Relaxed structures: Sr2HfRuO6

In Sr2HfRuO6, every Hf atom was replaced by Zr, Nb or Sn. Each began in the structure of Sr2HfRuO6, and the atoms and the lattice relaxed within its symmetry.

Sr2ZrRuO6 (C2/m), spin-polarized, relaxed in PBE (CP2K):
{"group": "C2/m", "cell": {"a": 9.941, "b": 5.74, "c": 5.78, "beta": 125.38}, "sites": [["O", "4i", 0.2445, 0, 0.7986], ["O", "8j", 0.0284, 0.2452, 0.2838], ["Ru", "2c", 0, 0, 0.5], ["Sr", "4i", 0.2489, 0.5, 0.7452], ["Zr", "2b", 0, 0.5, 0]]}

Sr2NbRuO6 (C2/m), spin-polarized, relaxed in PBE (CP2K):
{"group": "C2/m", "cell": {"a": 9.841, "b": 5.673, "c": 5.706, "beta": 125.42}, "sites": [["Nb", "2b", 0, 0.5, 0], ["O", "4i", 0.2479, 0.5, 0.2074], ["O", "8j", 0.0208, 0.2518, 0.2684], ["Ru", "2c", 0, 0, 0.5], ["Sr", "4i", 0.2495, 0.5, 0.7479]]}

Sr2SnRuO6 (C2/m), spin-polarized, relaxed in PBEsol (Quantum ESPRESSO):
{"group": "C2/m", "cell": {"a": 9.712, "b": 5.599, "c": 5.702, "beta": 125.35}, "sites": [["O", "4i", 0.2459, 0, 0.8235], ["O", "8j", 0.0431, 0.2465, 0.2984], ["Ru", "2c", 0, 0, 0.5], ["Sn", "2b", 0, 0.5, 0], ["Sr", "4i", 0.248, 0.5, 0.7405]]}
